Relaxed structures: Be2Cu

The amount of Pd in Be2Cu was varied, by putting it in place of one Cu atom in cells of 48, 24 and 12 atoms. In each cell the atoms and the lattice relaxed.

Be2Cu (Fd-3m), relaxed in PBE (GPAW):
{"group": "Fd-3m", "origin": 2, "cell": {"a": 6.022}, "sites": [["Be", "16d", 0, 0, 0.5], ["Cu", "8a", 0.125, 0.125, 0.125]]}

Pd substituting for Cu in Be2Cu (Fd-3m), 6.25% Pd, relaxed in PBE (GPAW):
{"group": "F-43m", "cell": {"a": 12.074}, "sites": [["Be", "16e", 0.0624, 0.0624, 0.5624], ["Be", "16e", 0.0627, 0.0627, 0.0627], ["Be", "48h", 0.0625, 0.1875, 0.6875], ["Be", "48h", 0.0627, 0.1876, 0.1876], ["Cu", "4c", 0.25, 0.25, 0.25], ["Cu", "16e", 0.1221, 0.1221, 0.8779], ["Cu", "16e", 0.1251, 0.1251, 0.3749], ["Cu", "24f", 0, 0, 0.2507], ["Pd", "4d", 0.25, 0.25, 0.75]]}

Pd substituting for Cu in Be2Cu (Fd-3m), 12.5% Pd, relaxed in PBE (GPAW):
{"group": "P-43m", "cell": {"a": 6.052}, "sites": [["Be", "4e", 0.3749, 0.3749, 0.6251], ["Be", "12i", 0.1247, 0.1247, 0.6254], ["Cu", "3c", 0, 0.5, 0.5], ["Cu", "4e", 0.2555, 0.2555, 0.2555], ["Pd", "1a", 0, 0, 0]]}

Pd substituting for Cu in Be2Cu (Fd-3m), 25% Pd, relaxed in PBE (GPAW):
{"group": "P-4m2", "cell": {"a": 4.3, "c": 6.072}, "sites": [["Be", "4j", 0, 0.2492, 0.3743], ["Be", "4k", 0.2492, 0.5, 0.1239], ["Cu", "1c", 0.5, 0.5, 0.5], ["Cu", "2g", 0, 0.5, 0.7379], ["Pd", "1a", 0, 0, 0]]}
